Relaxed structures: ZrO2

The outermost plane of O on both faces of a (110) film of ZrO2 was replaced by S or Se. The film has 24 atoms in its cell. They relaxed, at the in-plane lattice that an earlier step gave it.

A (110) film of ZrO2, about 7 Å thick, relaxed in PBEsol:
24
Lattice="7.2893 0 0 0 5.0705 0 0 0 18.8723" pbc="T T F"
O 1.033 1.175 6.545
O 3.918 3.405 6.559
O 1.123 3.81 6.674
Zr 2.792 4.972 7.045
Zr 6.707 5.06 7.012
O 4.795 0.823 7.063
O 6.33 3.246 7.872
Zr 1.027 2.489 8.202
Zr 4.447 2.545 8.284
O 2.706 1.245 8.657
O 7.108 0.726 8.761
O 2.729 3.789 8.759
O 4.853 1.253 10.113
O 0.475 3.261 10.111
O 4.876 3.78 10.216
Zr 3.135 0.01 10.588
Zr 6.555 5.024 10.671
O 1.252 0.711 11
Zr 4.79 2.437 11.827
O 2.787 3.358 11.809
Zr 0.875 2.524 11.861
O 6.459 1.275 12.199
O 3.664 0.87 12.313
O 6.55 3.71 12.328

A (110) film of ZrO2, about 7 Å thick, relaxed in r2SCAN:
24
Lattice="7.2893 0 0 0 5.0705 0 0 0 18.8723" pbc="T T F"
O 1.022 1.18 6.522
O 3.929 3.409 6.542
O 1.123 3.806 6.665
O 4.798 0.832 7.041
Zr 2.794 4.971 7.014
Zr 6.703 5.056 6.981
O 6.326 3.25 7.876
Zr 1.021 2.485 8.204
Zr 4.451 2.542 8.282
O 2.704 1.245 8.635
O 7.101 0.717 8.745
O 2.737 3.793 8.748
O 4.845 1.258 10.124
O 0.482 3.252 10.128
O 4.879 3.78 10.237
Zr 3.132 0.006 10.59
Zr 6.561 5.021 10.668
O 1.256 0.715 10.997
O 2.785 3.367 11.831
Zr 4.788 2.436 11.858
Zr 0.88 2.52 11.892
O 6.459 1.271 12.207
O 3.653 0.873 12.331
O 6.56 3.715 12.351

A (110) film of ZrO2, about 7 Å thick, with S for the outermost O, relaxed in PBEsol:
24
Lattice="7.2893 0 0 0 5.0705 0 0 0 18.7837" pbc="T T F"
S 0.944 1.226 5.842
S 4.464 3.541 5.774
S 1.069 3.632 5.899
Zr 6.374 4.907 6.838
Zr 2.87 5.029 6.897
O 4.714 0.994 7.151
O 6.329 3.238 8.012
Zr 0.931 2.431 8.233
Zr 4.445 2.534 8.426
O 7.061 0.672 8.616
O 2.661 1.265 8.635
O 2.757 3.816 8.601
O 4.922 3.8 10.148
O 4.826 1.281 10.182
O 0.522 3.207 10.168
Zr 3.137 5.069 10.358
Zr 6.651 4.966 10.551
O 1.253 0.703 10.772
O 2.868 3.529 11.633
Zr 1.208 2.372 11.946
Zr 4.712 2.493 11.887
S 6.513 1.097 12.885
S 6.638 3.761 12.942
S 3.118 1.005 13.01

A (110) film of ZrO2, about 7 Å thick, with Se for the outermost O, relaxed in PBEsol:
24
Lattice="7.2893 0 0 0 5.0705 0 0 0 18.7837" pbc="T T F"
Se 4.677 3.727 5.241
Se 1.084 3.694 5.441
Se 1.027 1.223 5.5
Zr 6.389 4.923 6.837
Zr 3.038 5.003 6.768
O 4.745 1.095 6.975
O 6.386 3.293 7.99
Zr 1.036 2.503 8.119
O 3.045 3.575 8.274
O 2.776 1.161 8.571
Zr 4.789 2.156 8.726
O 6.613 0.932 8.772
O 0.97 3.467 10.011
Zr 2.794 4.691 10.057
O 4.806 3.696 10.213
O 4.537 1.04 10.509
Zr 6.546 5.038 10.665
O 1.196 0.758 10.794
O 2.837 3.63 11.809
Zr 1.194 2.387 11.946
Zr 4.545 2.468 12.016
Se 6.498 1.158 13.343
Se 6.556 3.759 13.284
Se 2.906 1.192 13.543

A (110) film of ZrO2, about 7 Å thick, with Se for the outermost O, relaxed in r2SCAN:
24
Lattice="7.2893 0 0 0 5.0705 0 0 0 18.7837" pbc="T T F"
Se 4.671 3.759 5.15
Se 1.075 3.727 5.343
Se 1.028 1.262 5.467
Zr 3.028 4.994 6.719
Zr 6.387 4.91 6.785
O 4.739 1.074 6.977
O 6.363 3.28 7.939
Zr 1.027 2.503 8.11
O 3.061 3.574 8.242
O 2.762 1.145 8.572
Zr 4.781 2.14 8.728
O 6.605 0.917 8.783
O 0.978 3.452 10.001
Zr 2.801 4.675 10.056
O 4.82 3.68 10.211
O 4.521 1.039 10.542
Zr 6.556 5.038 10.673
O 1.219 0.745 10.844
O 2.844 3.609 11.807
Zr 1.195 2.375 11.999
Zr 4.554 2.459 12.065
Se 6.554 3.797 13.316
Se 6.508 1.191 13.44
Se 2.912 1.224 13.634
